Relaxed structures: InTe

Hydrostatic pressure was applied to InTe. The atoms and the lattice relaxed at each pressure.

InTe (Fm-3m), at 1.5 GPa, relaxed in PBEsol (VASP):
{"group": "Fm-3m", "cell": {"a": 6.101}, "sites": [["In", "4a", 0, 0, 0], ["Te", "4b", 0, 0, 0.5]]}

InTe (Fm-3m), at 1.5 GPa, relaxed in LDA (GPAW):
{"group": "Fm-3m", "cell": {"a": 6.026}, "sites": [["In", "4a", 0, 0, 0], ["Te", "4b", 0, 0, 0.5]]}

InTe (Fm-3m), at 3 GPa, relaxed in PBEsol (VASP):
{"group": "Fm-3m", "cell": {"a": 6.051}, "sites": [["In", "4a", 0, 0, 0], ["Te", "4b", 0, 0, 0.5]]}

InTe (Fm-3m), at 3 GPa, relaxed in LDA (GPAW):
{"group": "Fm-3m", "cell": {"a": 5.981}, "sites": [["In", "4a", 0, 0, 0], ["Te", "4b", 0, 0, 0.5]]}

InTe (Fm-3m), at 3 GPa, relaxed in r2SCAN (VASP):
{"group": "Fm-3m", "cell": {"a": 6.116}, "sites": [["In", "4a", 0, 0, 0], ["Te", "4b", 0, 0, 0.5]]}

InTe (Fm-3m), at 6 GPa, relaxed in PBEsol (VASP):
{"group": "Fm-3m", "cell": {"a": 5.966}, "sites": [["In", "4a", 0, 0, 0], ["Te", "4b", 0, 0, 0.5]]}

InTe (Fm-3m), at 6 GPa, relaxed in LDA (GPAW):
{"group": "Fm-3m", "cell": {"a": 5.903}, "sites": [["In", "4a", 0, 0, 0], ["Te", "4b", 0, 0, 0.5]]}

InTe (Fm-3m), at 6 GPa, relaxed in r2SCAN (VASP):
{"group": "Fm-3m", "cell": {"a": 6.026}, "sites": [["In", "4a", 0, 0, 0], ["Te", "4b", 0, 0, 0.5]]}
